Relaxed structures: GaAl4AsSb4

In GaAl4AsSb4, every Ga atom was replaced by B or In. Each began in the structure of GaAl4AsSb4, and the atoms and the lattice relaxed within its symmetry.

GaAl4AsSb4 (R3m), relaxed in r2SCANh:
{"group": "R3m", "cell": {"a": 4.291, "c": 52.546}, "sites": [["Al", "3a", 0, 0, 0], ["Al", "3a", 0, 0, 0.4016], ["Al", "3a", 0, 0, 0.5984], ["Al", "3a", 0, 0, 0.8031], ["As", "3a", 0, 0, 0.8499], ["Ga", "3a", 0, 0, 0.1973], ["Sb", "3a", 0, 0, 0.0507], ["Sb", "3a", 0, 0, 0.2477], ["Sb", "3a", 0, 0, 0.4522], ["Sb", "3a", 0, 0, 0.6491]]}

BAl4AsSb4 (R3m), unstable to distortion according to a learned potential, relaxed in PBEsol:
{"group": "R3m", "cell": {"a": 4.186, "c": 51.604}, "sites": [["Al", "3a", 0, 0, 0.0011], ["Al", "3a", 0, 0, 0.1934], ["Al", "3a", 0, 0, 0.4049], ["Al", "3a", 0, 0, 0.5972], ["As", "3a", 0, 0, 0.1458], ["B", "3a", 0, 0, 0.8011], ["Sb", "3a", 0, 0, 0.3536], ["Sb", "3a", 0, 0, 0.5459], ["Sb", "3a", 0, 0, 0.7574], ["Sb", "3a", 0, 0, 0.9497]]}

BAl4AsSb4 (R3m), unstable to distortion according to a learned potential, relaxed in HSE06:
{"group": "R3m", "cell": {"a": 4.198, "c": 51.634}, "sites": [["Al", "3a", 0, 0, 0.4027], ["Al", "3a", 0, 0, 0.5951], ["Al", "3a", 0, 0, 0.8064], ["Al", "3a", 0, 0, 0.9989], ["As", "3a", 0, 0, 0.854], ["B", "3a", 0, 0, 0.1991], ["Sb", "3a", 0, 0, 0.0503], ["Sb", "3a", 0, 0, 0.2429], ["Sb", "3a", 0, 0, 0.454], ["Sb", "3a", 0, 0, 0.6465]]}

InAl4AsSb4 (R3m), relaxed in r2SCAN:
{"group": "R3m", "cell": {"a": 4.359, "c": 53.281}, "sites": [["Al", "3a", 0, 0, 0.0006], ["Al", "3a", 0, 0, 0.4009], ["Al", "3a", 0, 0, 0.6002], ["Al", "3a", 0, 0, 0.8012], ["As", "3a", 0, 0, 0.8473], ["In", "3a", 0, 0, 0.197], ["Sb", "3a", 0, 0, 0.0508], ["Sb", "3a", 0, 0, 0.2503], ["Sb", "3a", 0, 0, 0.4511], ["Sb", "3a", 0, 0, 0.6505]]}

InAl4AsSb4 (R3m), relaxed in PBEsol:
{"group": "R3m", "cell": {"a": 4.345, "c": 53.092}, "sites": [["Al", "3a", 0, 0, 0.1988], ["Al", "3a", 0, 0, 0.3998], ["Al", "3a", 0, 0, 0.5991], ["Al", "3a", 0, 0, 0.9994], ["As", "3a", 0, 0, 0.1525], ["In", "3a", 0, 0, 0.8029], ["Sb", "3a", 0, 0, 0.3496], ["Sb", "3a", 0, 0, 0.5489], ["Sb", "3a", 0, 0, 0.7498], ["Sb", "3a", 0, 0, 0.9492]]}

InAl4AsSb4 (R3m), relaxed in r2SCANh:
{"group": "R3m", "cell": {"a": 4.348, "c": 53.166}, "sites": [["Al", "3a", 0, 0, 0.0006], ["Al", "3a", 0, 0, 0.4009], ["Al", "3a", 0, 0, 0.6002], ["Al", "3a", 0, 0, 0.8013], ["As", "3a", 0, 0, 0.8474], ["In", "3a", 0, 0, 0.1971], ["Sb", "3a", 0, 0, 0.0508], ["Sb", "3a", 0, 0, 0.2502], ["Sb", "3a", 0, 0, 0.4511], ["Sb", "3a", 0, 0, 0.6504]]}

InAl4AsSb4 (R3m), relaxed in HSE06:
{"group": "R3m", "cell": {"a": 4.355, "c": 53.227}, "sites": [["Al", "3a", 0, 0, 0.0006], ["Al", "3a", 0, 0, 0.4009], ["Al", "3a", 0, 0, 0.6003], ["Al", "3a", 0, 0, 0.8012], ["As", "3a", 0, 0, 0.8474], ["In", "3a", 0, 0, 0.1971], ["Sb", "3a", 0, 0, 0.0508], ["Sb", "3a", 0, 0, 0.2503], ["Sb", "3a", 0, 0, 0.4511], ["Sb", "3a", 0, 0, 0.6505]]}

InAl4AsSb4 (R3m), held on the lattice of GaAl4AsSb4, relaxed in r2SCAN:
{"group": "R3m", "cell": {"a": 4.304, "c": 52.626}, "sites": [["Al", "3a", 0, 0, 0.0006], ["Al", "3a", 0, 0, 0.4009], ["Al", "3a", 0, 0, 0.6002], ["Al", "3a", 0, 0, 0.8012], ["As", "3a", 0, 0, 0.8474], ["In", "3a", 0, 0, 0.1971], ["Sb", "3a", 0, 0, 0.0508], ["Sb", "3a", 0, 0, 0.2502], ["Sb", "3a", 0, 0, 0.4511], ["Sb", "3a", 0, 0, 0.6504]]}

InAl4AsSb4 (R3m), held on the lattice of GaAl4AsSb4, relaxed in PBEsol:
{"group": "R3m", "cell": {"a": 4.291, "c": 52.481}, "sites": [["Al", "3a", 0, 0, 0.0006], ["Al", "3a", 0, 0, 0.4009], ["Al", "3a", 0, 0, 0.6002], ["Al", "3a", 0, 0, 0.8012], ["As", "3a", 0, 0, 0.8475], ["In", "3a", 0, 0, 0.1971], ["Sb", "3a", 0, 0, 0.0507], ["Sb", "3a", 0, 0, 0.2502], ["Sb", "3a", 0, 0, 0.4511], ["Sb", "3a", 0, 0, 0.6504]]}

InAl4AsSb4 (R3m), held on the lattice of GaAl4AsSb4, relaxed in HSE06:
{"group": "R3m", "cell": {"a": 4.3, "c": 52.605}, "sites": [["Al", "3a", 0, 0, 0.1988], ["Al", "3a", 0, 0, 0.3997], ["Al", "3a", 0, 0, 0.5991], ["Al", "3a", 0, 0, 0.9994], ["As", "3a", 0, 0, 0.1526], ["In", "3a", 0, 0, 0.8029], ["Sb", "3a", 0, 0, 0.3496], ["Sb", "3a", 0, 0, 0.549], ["Sb", "3a", 0, 0, 0.7498], ["Sb", "3a", 0, 0, 0.9493]]}
